Relaxed structures: In3P2As

One point defect at a time was put into In3P2As: As vacancy; P-on-As antisite; In vacancy (next to 4 P). The perfect cell has 30 atoms. Its lattice was held, and the atoms relaxed.

A neutral As vacancy in In3P2As (I-4m2), 30-atom cell, spin-polarized, relaxed in PBEsol (VASP):
{"group": "I-4", "cell": {"a": 9.414, "c": 17.814}, "sites": [["As", "8g", 0.1238, 0.8061, 0.754], ["In", "2a", 0, 0, 0], ["In", "4e", 0, 0, 0.3331], ["In", "8g", 0.0798, 0.3419, 0.1639], ["In", "8g", 0.0937, 0.2952, 0.8354], ["In", "8g", 0.105, 0.2965, 0.5033], ["P", "4f", 0, 0.5, 0.5831], ["P", "8g", 0.0919, 0.7985, 0.4169], ["P", "8g", 0.0998, 0.798, 0.0816]]}

A neutral P-on-As antisite in In3P2As (I-4m2), 30-atom cell, relaxed in PBEsol (VASP):
{"group": "I-4", "cell": {"a": 9.414, "c": 17.814}, "sites": [["As", "8g", 0.1021, 0.8002, 0.75], ["In", "2a", 0, 0, 0], ["In", "4e", 0, 0, 0.3371], ["In", "8g", 0.0978, 0.3051, 0.1648], ["In", "8g", 0.0989, 0.2993, 0.8373], ["In", "8g", 0.1012, 0.2995, 0.5004], ["P", "2c", 0, 0.5, 0.25], ["P", "4f", 0, 0.5, 0.5813], ["P", "8g", 0.0989, 0.7993, 0.0819], ["P", "8g", 0.0989, 0.7987, 0.4181]]}

A neutral In vacancy (next to 4 P) in In3P2As (I-4m2), 30-atom cell, relaxed in PBEsol (VASP):
{"group": "I-4", "cell": {"a": 9.414, "c": 17.814}, "sites": [["As", "2c", 0, 0.5, 0.25], ["As", "8g", 0.1025, 0.7982, 0.7498], ["In", "4e", 0, 0, 0.3366], ["In", "8g", 0.0944, 0.2956, 0.1594], ["In", "8g", 0.0994, 0.2943, 0.8414], ["In", "8g", 0.1056, 0.3022, 0.4967], ["P", "4f", 0, 0.5, 0.5804], ["P", "8g", 0.0919, 0.8166, 0.0733], ["P", "8g", 0.1003, 0.8, 0.4186]]}
